Relaxed structures: Ga6P2As3Sb

In Ga6P2As3Sb, every Ga atom was replaced by Al or In. Each began in the structure of Ga6P2As3Sb, and the atoms and the lattice relaxed within its symmetry.

Ga6P2As3Sb (Cm), relaxed in PBEsol (Quantum ESPRESSO):
{"group": "Cm", "cell": {"a": 17.382, "b": 4.005, "c": 8.019, "beta": 103.32}, "sites": [["As", "2a", 0.2532, 0, 0.3704], ["As", "2a", 0.4123, 0.5, 0.7167], ["As", "2a", 0.4174, 0.5, 0.199], ["Ga", "2a", 0.0067, 0, 0.0007], ["Ga", "2a", 0.1692, 0.5, 0.3173], ["Ga", "2a", 0.1718, 0.5, 0.8518], ["Ga", "2a", 0.328, 0, 0.6756], ["Ga", "2a", 0.3346, 0, 0.1561], ["Ga", "2a", 0.489, 0.5, 0.4976], ["P", "2a", 0.0855, 0.5, 0.04], ["P", "2a", 0.2489, 0, 0.8815], ["Sb", "2a", 0.0835, 0.5, 0.5434]]}

Ga6P2As3Sb (Cm), relaxed in PBE (SIESTA):
{"group": "Cm", "cell": {"a": 17.775, "b": 4.093, "c": 8.195, "beta": 103.31}, "sites": [["As", "2a", 0.0828, 0, 0.8006], ["As", "2a", 0.0875, 0, 0.284], ["As", "2a", 0.2471, 0.5, 0.6297], ["Ga", "2a", 0.0105, 0, 0.5026], ["Ga", "2a", 0.1657, 0.5, 0.8436], ["Ga", "2a", 0.1719, 0.5, 0.3245], ["Ga", "2a", 0.3283, 0, 0.1482], ["Ga", "2a", 0.3311, 0, 0.6828], ["Ga", "2a", 0.4936, 0.5, 0.9992], ["P", "2a", 0.2509, 0.5, 0.1184], ["P", "2a", 0.4144, 0, 0.9599], ["Sb", "2a", 0.4164, 0, 0.4565]]}

Al6P2As3Sb (Cm), relaxed in PBEsol (Quantum ESPRESSO):
{"group": "Cm", "cell": {"a": 17.468, "b": 4.022, "c": 8.055, "beta": 103.32}, "sites": [["Al", "2a", 0.0064, 0, 0.0003], ["Al", "2a", 0.1696, 0.5, 0.3167], ["Al", "2a", 0.1722, 0.5, 0.8533], ["Al", "2a", 0.328, 0, 0.6752], ["Al", "2a", 0.3347, 0, 0.1567], ["Al", "2a", 0.4883, 0.5, 0.497], ["As", "2a", 0.2536, 0, 0.3705], ["As", "2a", 0.412, 0.5, 0.7173], ["As", "2a", 0.4173, 0.5, 0.1977], ["P", "2a", 0.085, 0.5, 0.0398], ["P", "2a", 0.249, 0, 0.8817], ["Sb", "2a", 0.084, 0.5, 0.5438]]}

Al6P2As3Sb (Cm), relaxed in PBE (SIESTA):
{"group": "Cm", "cell": {"a": 17.716, "b": 4.077, "c": 8.166, "beta": 103.31}, "sites": [["Al", "2a", 0.0063, 0, 0.0004], ["Al", "2a", 0.1694, 0.5, 0.3165], ["Al", "2a", 0.1722, 0.5, 0.8533], ["Al", "2a", 0.3281, 0, 0.6753], ["Al", "2a", 0.3344, 0, 0.1567], ["Al", "2a", 0.4888, 0.5, 0.4971], ["As", "2a", 0.2533, 0, 0.3704], ["As", "2a", 0.4121, 0.5, 0.7168], ["As", "2a", 0.4171, 0.5, 0.1982], ["P", "2a", 0.0851, 0.5, 0.0397], ["P", "2a", 0.2492, 0, 0.8818], ["Sb", "2a", 0.0841, 0.5, 0.5439]]}

In6P2As3Sb (Cm), relaxed in PBEsol (Quantum ESPRESSO):
{"group": "Cm", "cell": {"a": 18.704, "b": 4.305, "c": 8.629, "beta": 103.32}, "sites": [["As", "2a", 0.2533, 0, 0.3712], ["As", "2a", 0.4125, 0.5, 0.7169], ["As", "2a", 0.4174, 0.5, 0.1989], ["In", "2a", 0.0064, 0, 0.0005], ["In", "2a", 0.1693, 0.5, 0.3186], ["In", "2a", 0.1715, 0.5, 0.8503], ["In", "2a", 0.3282, 0, 0.6745], ["In", "2a", 0.3345, 0, 0.1574], ["In", "2a", 0.4892, 0.5, 0.4977], ["P", "2a", 0.0851, 0.5, 0.04], ["P", "2a", 0.2489, 0, 0.8808], ["Sb", "2a", 0.0838, 0.5, 0.5431]]}

In6P2As3Sb (Cm), relaxed in PBE (SIESTA):
{"group": "Cm", "cell": {"a": 19.107, "b": 4.397, "c": 8.811, "beta": 103.31}, "sites": [["As", "2a", 0.253, 0, 0.3711], ["As", "2a", 0.4127, 0.5, 0.7162], ["As", "2a", 0.4172, 0.5, 0.1995], ["In", "2a", 0.0059, 0, 0.0005], ["In", "2a", 0.1691, 0.5, 0.3189], ["In", "2a", 0.1713, 0.5, 0.8502], ["In", "2a", 0.3285, 0, 0.6742], ["In", "2a", 0.3343, 0, 0.1575], ["In", "2a", 0.4899, 0.5, 0.4977], ["P", "2a", 0.0851, 0.5, 0.0402], ["P", "2a", 0.2491, 0, 0.8807], ["Sb", "2a", 0.0839, 0.5, 0.5433]]}

Al6P2As3Sb (Cm), held on the lattice of Ga6P2As3Sb, relaxed in PBEsol (Quantum ESPRESSO):
{"group": "Cm", "cell": {"a": 17.382, "b": 4.005, "c": 8.019, "beta": 103.32}, "sites": [["Al", "2a", 0.0118, 0, 0.5029], ["Al", "2a", 0.1652, 0.5, 0.8434], ["Al", "2a", 0.1721, 0.5, 0.3248], ["Al", "2a", 0.3278, 0, 0.1466], ["Al", "2a", 0.3303, 0, 0.6834], ["Al", "2a", 0.4935, 0.5, 0.9998], ["As", "2a", 0.0827, 0, 0.8024], ["As", "2a", 0.0881, 0, 0.2825], ["As", "2a", 0.2463, 0.5, 0.6294], ["P", "2a", 0.251, 0.5, 0.1183], ["P", "2a", 0.4151, 0, 0.9603], ["Sb", "2a", 0.4159, 0, 0.4562]]}

Al6P2As3Sb (Cm), held on the lattice of Ga6P2As3Sb, relaxed in PBE (SIESTA):
{"group": "Cm", "cell": {"a": 17.776, "b": 4.093, "c": 8.195, "beta": 103.31}, "sites": [["Al", "2a", 0.0062, 0, 0.0005], ["Al", "2a", 0.1694, 0.5, 0.3166], ["Al", "2a", 0.1722, 0.5, 0.8533], ["Al", "2a", 0.3282, 0, 0.6753], ["Al", "2a", 0.3344, 0, 0.1566], ["Al", "2a", 0.4889, 0.5, 0.4969], ["As", "2a", 0.2532, 0, 0.3704], ["As", "2a", 0.4122, 0.5, 0.7166], ["As", "2a", 0.417, 0.5, 0.1982], ["P", "2a", 0.0851, 0.5, 0.0399], ["P", "2a", 0.2492, 0, 0.8818], ["Sb", "2a", 0.084, 0.5, 0.5439]]}
